Relaxed structures: Ta3Ru2Al

One point defect at a time was put into Ta3Ru2Al: Al vacancy; Ru vacancy; Ta vacancy (next to 4 Al, 4 Ru and 4 Ta). The perfect cell has 24 atoms. Its lattice was held, and the atoms relaxed.

Ta3Ru2Al (P4/mmm), relaxed in r2SCAN:
{"group": "P4/mmm", "cell": {"a": 2.987, "c": 10.916}, "sites": [["Al", "1b", 0, 0, 0.5], ["Ru", "2g", 0, 0, 0.1455], ["Ta", "1c", 0.5, 0.5, 0], ["Ta", "2h", 0.5, 0.5, 0.3165]]}

Ta3Ru2Al (P4/mmm), relaxed in r2SCAN+D3(BJ):
{"group": "P4/mmm", "cell": {"a": 2.978, "c": 10.834}, "sites": [["Al", "1b", 0, 0, 0.5], ["Ru", "2g", 0, 0, 0.1462], ["Ta", "1c", 0.5, 0.5, 0], ["Ta", "2h", 0.5, 0.5, 0.3177]]}

A neutral Al vacancy in Ta3Ru2Al (P4/mmm), 24-atom cell, relaxed in r2SCAN:
{"group": "I4/mmm", "cell": {"a": 5.975, "c": 21.832}, "sites": [["Al", "2b", 0, 0, 0.5], ["Al", "4c", 0, 0.5, 0], ["Ru", "4e", 0, 0, 0.1743], ["Ru", "4e", 0, 0, 0.3229], ["Ru", "8g", 0, 0.5, 0.1768], ["Ta", "8f", 0.25, 0.25, 0.25], ["Ta", "16m", 0.2479, 0.2479, 0.4095]]}

A neutral Al vacancy in Ta3Ru2Al (P4/mmm), 24-atom cell, relaxed in PBEsol:
{"group": "I4/mmm", "cell": {"a": 5.945, "c": 21.712}, "sites": [["Al", "2b", 0, 0, 0.5], ["Al", "4c", 0, 0.5, 0], ["Ru", "4e", 0, 0, 0.1735], ["Ru", "4e", 0, 0, 0.3239], ["Ru", "8g", 0, 0.5, 0.1759], ["Ta", "8f", 0.25, 0.25, 0.25], ["Ta", "16m", 0.2484, 0.2484, 0.4096]]}

A neutral Al vacancy in Ta3Ru2Al (P4/mmm), 24-atom cell, relaxed in r2SCAN+D3(BJ):
{"group": "I4/mmm", "cell": {"a": 5.956, "c": 21.668}, "sites": [["Al", "2b", 0, 0, 0.5], ["Al", "4c", 0, 0.5, 0], ["Ru", "4e", 0, 0, 0.1739], ["Ru", "4e", 0, 0, 0.3233], ["Ru", "8g", 0, 0.5, 0.1764], ["Ta", "8f", 0.25, 0.25, 0.25], ["Ta", "16m", 0.2483, 0.2483, 0.4101]]}

A neutral Ru vacancy in Ta3Ru2Al (P4/mmm), 24-atom cell, relaxed in r2SCAN:
{"group": "I4mm", "cell": {"a": 5.975, "c": 21.832}, "sites": [["Al", "2a", 0, 0, 0.2529], ["Al", "2a", 0, 0, 0.7489], ["Al", "4b", 0, 0.5, 0.2505], ["Ru", "2a", 0, 0, 0.0678], ["Ru", "2a", 0, 0, 0.5734], ["Ru", "2a", 0, 0, 0.9283], ["Ru", "4b", 0, 0.5, 0.0725], ["Ru", "4b", 0, 0.5, 0.4267], ["Ta", "8c", 0.2446, 0.2446, 0.4985], ["Ta", "8c", 0.2463, 0.2463, 0.158], ["Ta", "8c", 0.2472, 0.2472, 0.8442]]}

A neutral Ru vacancy in Ta3Ru2Al (P4/mmm), 24-atom cell, relaxed in PBEsol:
{"group": "I4mm", "cell": {"a": 5.945, "c": 21.712}, "sites": [["Al", "2a", 0, 0, 0.2526], ["Al", "2a", 0, 0, 0.7493], ["Al", "4b", 0, 0.5, 0.2506], ["Ru", "2a", 0, 0, 0.0682], ["Ru", "2a", 0, 0, 0.5741], ["Ru", "2a", 0, 0, 0.9278], ["Ru", "4b", 0, 0.5, 0.073], ["Ru", "4b", 0, 0.5, 0.4261], ["Ta", "8c", 0.2443, 0.2443, 0.4983], ["Ta", "8c", 0.2467, 0.2467, 0.1578], ["Ta", "8c", 0.2483, 0.2483, 0.8445]]}

A neutral Ru vacancy in Ta3Ru2Al (P4/mmm), 24-atom cell, relaxed in r2SCAN+D3(BJ):
{"group": "I4mm", "cell": {"a": 5.956, "c": 21.668}, "sites": [["Al", "2a", 0, 0, 0.2529], ["Al", "2a", 0, 0, 0.7489], ["Al", "4b", 0, 0.5, 0.2506], ["Ru", "2a", 0, 0, 0.0681], ["Ru", "2a", 0, 0, 0.5739], ["Ru", "2a", 0, 0, 0.9281], ["Ru", "4b", 0, 0.5, 0.0727], ["Ru", "4b", 0, 0.5, 0.4263], ["Ta", "8c", 0.2444, 0.2444, 0.4984], ["Ta", "8c", 0.2462, 0.2462, 0.1586], ["Ta", "8c", 0.2474, 0.2474, 0.8436]]}

A neutral Ta vacancy (next to 4 Al, 4 Ru and 4 Ta) in Ta3Ru2Al (P4/mmm), 24-atom cell, relaxed in r2SCAN:
{"group": "I4mm", "cell": {"a": 5.975, "c": 21.832}, "sites": [["Al", "8c", 0.2464, 0.2464, 0.9991], ["Ru", "8c", 0.2497, 0.2497, 0.3257], ["Ru", "8c", 0.2497, 0.2497, 0.1772], ["Ta", "2a", 0, 0, 0.0918], ["Ta", "2a", 0, 0, 0.2502], ["Ta", "2a", 0, 0, 0.5919], ["Ta", "2a", 0, 0, 0.7537], ["Ta", "2a", 0, 0, 0.9096], ["Ta", "4b", 0, 0.5, 0.0902], ["Ta", "4b", 0, 0.5, 0.2497], ["Ta", "4b", 0, 0.5, 0.4033]]}

A neutral Ta vacancy (next to 4 Al, 4 Ru and 4 Ta) in Ta3Ru2Al (P4/mmm), 24-atom cell, relaxed in PBEsol:
{"group": "I4mm", "cell": {"a": 5.945, "c": 21.712}, "sites": [["Al", "8c", 0.2481, 0.2481, 0.9988], ["Ru", "8c", 0.2485, 0.2485, 0.3269], ["Ru", "8c", 0.2497, 0.2497, 0.1761], ["Ta", "2a", 0, 0, 0.0912], ["Ta", "2a", 0, 0, 0.2498], ["Ta", "2a", 0, 0, 0.5921], ["Ta", "2a", 0, 0, 0.7546], ["Ta", "2a", 0, 0, 0.91], ["Ta", "4b", 0, 0.5, 0.0902], ["Ta", "4b", 0, 0.5, 0.2498], ["Ta", "4b", 0, 0.5, 0.4032]]}

A neutral Ta vacancy (next to 4 Al, 4 Ru and 4 Ta) in Ta3Ru2Al (P4/mmm), 24-atom cell, relaxed in r2SCAN+D3(BJ):
{"group": "I4mm", "cell": {"a": 5.956, "c": 21.668}, "sites": [["Al", "8c", 0.248, 0.248, 0.9987], ["Ru", "8c", 0.249, 0.249, 0.3264], ["Ru", "8c", 0.2497, 0.2497, 0.1769], ["Ta", "2a", 0, 0, 0.0908], ["Ta", "2a", 0, 0, 0.2501], ["Ta", "2a", 0, 0, 0.5917], ["Ta", "2a", 0, 0, 0.7541], ["Ta", "2a", 0, 0, 0.9101], ["Ta", "4b", 0, 0.5, 0.0894], ["Ta", "4b", 0, 0.5, 0.2499], ["Ta", "4b", 0, 0.5, 0.4042]]}
